Relaxed structures: NbSe2

One point defect at a time was put into a sheet of NbSe2: Se vacancy; Nb-on-Se antisite; Nb vacancy. The perfect cell has 36 atoms. Its lattice was held, and the atoms relaxed.

A neutral Se vacancy in a sheet of NbSe2, 36-atom cell, relaxed in PBEsol (GPAW):
35
Lattice="-10.2516 5.9188 0 0 -11.8376 0 0 0 16.3581" pbc="T T F"
Se -0.038 -7.842 6.438
Se -5.064 -4.924 6.438
Se -0.023 -2.031 6.438
Se -6.796 -1.924 6.438
Se -1.771 0.995 6.438
Se -6.811 3.888 6.438
Se -3.458 -7.868 6.483
Se -1.709 -4.932 6.548
Se -3.376 -1.949 6.483
Se -8.543 0.939 6.483
Se -5.126 0.986 6.548
Se -8.543 -4.932 7.071
Nb -0.253 -9.719 8.113
Nb -6.582 -3.8 8.113
Nb -8.543 4.64 8.113
Nb -3.4 -9.803 8.175
Nb -1.753 -6.952 8.175
Nb -5.173 -6.878 8.151
Nb -3.435 -3.884 8.175
Nb -8.543 -1.041 8.151
Nb -5.081 -1.033 8.175
Nb -1.661 -0.959 8.151
Nb -10.189 1.957 8.175
Nb -6.897 1.957 8.175
Se -1.709 -4.932 9.804
Se -5.126 0.986 9.804
Se -1.706 -10.847 9.852
Se -3.469 -7.862 9.854
Se -0.002 -7.896 9.852
Se -5.128 -4.928 9.852
Se -6.832 -1.977 9.852
Se -3.365 -1.943 9.854
Se -8.543 0.927 9.854
Se -10.247 3.946 9.852
Se -6.839 3.946 9.852

A neutral Nb-on-Se antisite in a sheet of NbSe2, 36-atom cell, relaxed in PBEsol (GPAW):
36
Lattice="-10.2516 5.9188 0 0 -11.8376 0 0 0 16.3581" pbc="T T F"
Se -8.604 -4.904 6.249
Se -1.761 -10.805 6.525
Se -0.064 -7.881 6.52
Se -5.114 -4.949 6.499
Se -0.072 -1.965 6.461
Se -6.878 -1.906 6.455
Se -6.833 3.946 6.51
Se -3.444 -7.885 6.568
Se -1.717 -4.904 6.569
Se -3.485 -1.942 6.554
Se -8.594 1.027 6.571
Se -5.172 0.976 6.581
Nb -8.554 -6.763 8.025
Nb -6.951 -4.01 7.997
Nb -10.206 -3.979 8.108
Nb -5.152 -6.902 8.216
Nb -1.755 -6.864 8.233
Nb -3.437 -3.898 8.197
Nb -0.022 -3.83 8.23
Nb -8.559 -1.039 8.169
Nb -5.236 -1.038 8.236
Nb -1.682 -0.961 8.168
Nb -6.88 1.986 8.221
Nb -3.491 1.986 8.239
Se -1.65 -10.814 9.819
Se -0.009 -7.971 9.823
Se -3.473 -7.862 9.904
Se -6.914 -7.836 9.922
Se -5.179 -4.892 9.897
Se -1.723 -4.879 9.883
Se -6.995 -2.17 9.867
Se -3.432 -1.932 9.859
Se -8.593 0.971 9.856
Se -5.186 0.959 9.895
Se -10.186 4.16 9.866
Nb -7.644 -5.409 10.074

A neutral Nb vacancy in a sheet of NbSe2, 36-atom cell, relaxed in PBEsol (GPAW):
35
Lattice="-10.2516 5.9188 0 0 -11.8376 0 0 0 16.3581" pbc="T T F"
Se -1.703 -10.848 6.453
Se 0 -7.899 6.453
Se -8.549 -4.929 6.453
Se -5.13 -4.929 6.508
Se -1.71 -4.938 6.508
Se -3.412 -1.971 6.508
Se -8.542 0.981 6.508
Se -5.122 0.99 6.508
Se -6.84 3.947 6.508
Se -3.384 -7.911 6.562
Se -6.868 -1.992 6.562
Se 0 -1.934 6.562
Nb -5.167 -6.882 8.179
Nb -1.605 -6.929 8.179
Nb -8.512 -6.803 8.179
Nb -6.907 -4.024 8.179
Nb 0 -3.993 8.179
Nb -3.417 -3.946 8.179
Nb -8.647 -1.01 8.179
Nb -5.085 -0.963 8.179
Nb -1.74 -0.885 8.179
Nb -3.345 1.895 8.179
Nb -6.834 1.973 8.179
Se -3.384 -7.911 9.796
Se -6.868 -1.992 9.796
Se 0 -1.934 9.796
Se -1.703 -10.848 9.905
Se 0 -7.899 9.905
Se -8.549 -4.929 9.905
Se -5.13 -4.929 9.85
Se -1.71 -4.938 9.85
Se -3.412 -1.971 9.85
Se -8.542 0.981 9.85
Se -5.122 0.99 9.85
Se -6.84 3.947 9.85
